Relaxed structures: MgPbSnSe3

In MgPbSnSe3, one Sn atom in 4 was replaced by Li, Ga or Bi. All runs used one cell of 24 atoms, in which the atoms and the lattice relaxed.

MgPbSnSe3 (P3m1), relaxed in r2SCAN:
{"group": "P3m1", "cell": {"a": 4.163, "c": 10.342}, "sites": [["Mg", "1b", "1/3", "2/3", 0.6653], ["Pb", "1c", "2/3", "1/3", 0.9923], ["Se", "1a", 0, 0, 0.8043], ["Se", "1b", "1/3", "2/3", 0.1727], ["Se", "1c", "2/3", "1/3", 0.5208], ["Sn", "1a", 0, 0, 0.3445]]}

MgPbSnSe3 (P3m1), relaxed in HISS:
{"group": "P3m1", "cell": {"a": 4.156, "c": 10.288}, "sites": [["Mg", "1b", "1/3", "2/3", 0.3343], ["Pb", "1c", "2/3", "1/3", 0.0076], ["Se", "1a", 0, 0, 0.195], ["Se", "1b", "1/3", "2/3", 0.8278], ["Se", "1c", "2/3", "1/3", 0.4799], ["Sn", "1a", 0, 0, 0.6554]]}

Li substituting for Sn in MgPbSnSe3 (P3m1), 1 in 4, relaxed in r2SCAN:
{"group": "P3m1", "cell": {"a": 8.213, "c": 10.282}, "sites": [["Li", "1a", 0, 0, 0.6462], ["Mg", "1c", "2/3", "1/3", 0.3411], ["Mg", "3d", 0.1663, 0.3326, 0.3364], ["Pb", "1b", "1/3", "2/3", 0.9981], ["Pb", "3d", 0.33, 0.165, 0.0065], ["Se", "1a", 0, 0, 0.2014], ["Se", "1b", "1/3", "2/3", 0.482], ["Se", "1c", "2/3", "1/3", 0.8271], ["Se", "3d", 0.001, 0.5005, 0.1967], ["Se", "3d", 0.1623, 0.3246, 0.8205], ["Se", "3d", 0.3329, 0.1665, 0.4853], ["Sn", "3d", 0.5005, 0.0009, 0.656]]}

Li substituting for Sn in MgPbSnSe3 (P3m1), 1 in 4, relaxed in PBEsol:
{"group": "P3m1", "cell": {"a": 8.154, "c": 10.153}, "sites": [["Li", "1a", 0, 0, 0.6456], ["Mg", "1c", "2/3", "1/3", 0.3416], ["Mg", "3d", 0.1665, 0.3331, 0.3373], ["Pb", "1b", "1/3", "2/3", 0.9974], ["Pb", "3d", 0.3297, 0.1648, 0.0069], ["Se", "1a", 0, 0, 0.2009], ["Se", "1b", "1/3", "2/3", 0.482], ["Se", "1c", "2/3", "1/3", 0.8279], ["Se", "3d", 0.0014, 0.5007, 0.1954], ["Se", "3d", 0.1614, 0.3227, 0.8196], ["Se", "3d", 0.3321, 0.166, 0.4851], ["Sn", "3d", 0.5004, 0.0009, 0.6571]]}

Ga substituting for Sn in MgPbSnSe3 (P3m1), 1 in 4, spin-polarized, relaxed in r2SCAN:
{"group": "P3m1", "cell": {"a": 8.24, "c": 10.339}, "sites": [["Ga", "1a", 0, 0, 0.6536], ["Mg", "1c", "2/3", "1/3", 0.3367], ["Mg", "3d", 0.1663, 0.3326, 0.3349], ["Pb", "1b", "1/3", "2/3", 0.9994], ["Pb", "3d", 0.3324, 0.1662, 0.007], ["Se", "1a", 0, 0, 0.1971], ["Se", "1b", "1/3", "2/3", 0.4806], ["Se", "1c", "2/3", "1/3", 0.8264], ["Se", "3d", 0.1639, 0.3278, 0.8243], ["Se", "3d", 0.329, 0.1645, 0.4829], ["Se", "3d", 0.5, 0, 0.1983], ["Sn", "3d", 0.5001, 0.0003, 0.6545]]}

Ga substituting for Sn in MgPbSnSe3 (P3m1), 1 in 4, spin-polarized, relaxed in PBEsol:
{"group": "P3m1", "cell": {"a": 8.183, "c": 10.196}, "sites": [["Ga", "1a", 0, 0, 0.6532], ["Mg", "1c", "2/3", "1/3", 0.3384], ["Mg", "3d", 0.1663, 0.3327, 0.3356], ["Pb", "1b", "1/3", "2/3", 0.9997], ["Pb", "3d", 0.3324, 0.1662, 0.007], ["Se", "1a", 0, 0, 0.1963], ["Se", "1b", "1/3", "2/3", 0.4803], ["Se", "1c", "2/3", "1/3", 0.8263], ["Se", "3d", 0, 0.5, 0.1973], ["Se", "3d", 0.1628, 0.3257, 0.8229], ["Se", "3d", 0.3274, 0.1637, 0.4836], ["Sn", "3d", 0.0002, 0.5001, 0.6555]]}

Ga substituting for Sn in MgPbSnSe3 (P3m1), 1 in 4, spin-polarized, relaxed in HISS:
{"group": "P3m1", "cell": {"a": 8.211, "c": 10.314}, "sites": [["Ga", "1a", 0, 0, 0.6481], ["Mg", "1c", "2/3", "1/3", 0.3344], ["Mg", "3d", 0.1667, 0.3334, 0.3343], ["Pb", "1b", "1/3", "2/3", 0.9974], ["Pb", "3d", 0.3323, 0.1661, 0.0075], ["Se", "1a", 0, 0, 0.1964], ["Se", "1b", "1/3", "2/3", 0.4821], ["Se", "1c", "2/3", "1/3", 0.8276], ["Se", "3d", 0.1639, 0.3279, 0.8255], ["Se", "3d", 0.327, 0.1635, 0.4844], ["Se", "3d", 0.5001, 0.0002, 0.1982], ["Sn", "3d", 0.5001, 0.0002, 0.6548]]}

Bi substituting for Sn in MgPbSnSe3 (P3m1), 1 in 4, relaxed in r2SCAN:
{"group": "P3m1", "cell": {"a": 8.286, "c": 10.477}, "sites": [["Bi", "1a", 0, 0, 0.655], ["Mg", "1c", "2/3", "1/3", 0.3328], ["Mg", "3d", 0.1667, 0.3333, 0.335], ["Pb", "1b", "1/3", "2/3", 0.0142], ["Pb", "3d", 0.3339, 0.167, 0.0093], ["Se", "1a", 0, 0, 0.196], ["Se", "1b", "1/3", "2/3", 0.4778], ["Se", "1c", "2/3", "1/3", 0.827], ["Se", "3d", 0.0004, 0.5002, 0.197], ["Se", "3d", 0.1658, 0.3315, 0.824], ["Se", "3d", 0.3303, 0.1651, 0.4777], ["Sn", "3d", 0.0006, 0.5003, 0.656]]}

Bi substituting for Sn in MgPbSnSe3 (P3m1), 1 in 4, relaxed in PBEsol:
{"group": "P3m1", "cell": {"a": 8.227, "c": 10.334}, "sites": [["Bi", "1a", 0, 0, 0.6552], ["Mg", "1c", "2/3", "1/3", 0.3326], ["Mg", "3d", 0.1668, 0.3336, 0.3348], ["Pb", "1b", "1/3", "2/3", 0.0132], ["Pb", "3d", 0.3342, 0.1671, 0.0091], ["Se", "1a", 0, 0, 0.1957], ["Se", "1b", "1/3", "2/3", 0.4784], ["Se", "1c", "2/3", "1/3", 0.8269], ["Se", "3d", 0.0004, 0.5002, 0.1963], ["Se", "3d", 0.1661, 0.3323, 0.8248], ["Se", "3d", 0.3305, 0.1652, 0.4785], ["Sn", "3d", 0.0004, 0.5002, 0.6559]]}
